Relaxed structures: LuIn3

Films of LuIn3 with (111) faces were cut to different thicknesses. Each has the bulk's composition, and bare surfaces. The in-plane lattice was held at the bulk's, and all atoms relaxed.

LuIn3 (Pm-3m), relaxed in PBEsol (GPAW):
{"group": "Pm-3m", "cell": {"a": 4.51}, "sites": [["In", "3c", 0, 0.5, 0.5], ["Lu", "1a", 0, 0, 0]]}

The (111) surface of LuIn3 (Pm-3m), 5.2 Å film, relaxed in PBEsol (GPAW):
8
Lattice="6.3787 0 0 -3.1893 5.5241 0 0 0 15.612" pbc="T T F"
In 0 1.73 6.371
In -1.691 4.659 6.371
In 1.691 4.659 6.371
Lu 3.189 1.841 6.888
Lu 0 3.683 8.725
In 1.498 0.865 9.241
In 4.881 0.865 9.241
In 3.189 3.794 9.241

The (111) surface of LuIn3 (Pm-3m), 7.8 Å film, relaxed in PBEsol (GPAW):
12
Lattice="6.3787 0 0 -3.1893 5.5241 0 0 0 18.2241" pbc="T T F"
In 0 1.818 6.354
In -1.615 4.615 6.354
In 1.615 4.615 6.354
Lu 3.189 1.841 6.613
In 1.595 0.921 9.112
In 4.784 0.921 9.112
Lu 0 3.683 9.112
In 3.189 3.683 9.112
Lu 0 0 11.611
In 3.189 0.024 11.87
In 1.615 2.75 11.87
In 4.763 2.75 11.87

The (111) surface of LuIn3 (Pm-3m), 10.4 Å film, relaxed in PBEsol (GPAW):
16
Lattice="6.3787 0 0 -3.1893 5.5241 0 0 0 20.8361" pbc="T T F"
In 0 1.834 6.308
In -1.601 4.607 6.308
In 1.601 4.607 6.308
Lu 3.189 1.841 6.608
In 1.572 0.908 9.074
In 4.806 0.908 9.074
In 3.189 3.708 9.074
Lu 0 3.683 9.168
Lu 0 0 11.668
In -1.572 2.775 11.762
In 1.572 2.775 11.762
In 0 5.498 11.762
Lu 3.189 1.841 14.229
In 0 1.849 14.528
In -1.588 4.6 14.528
In 1.588 4.6 14.528
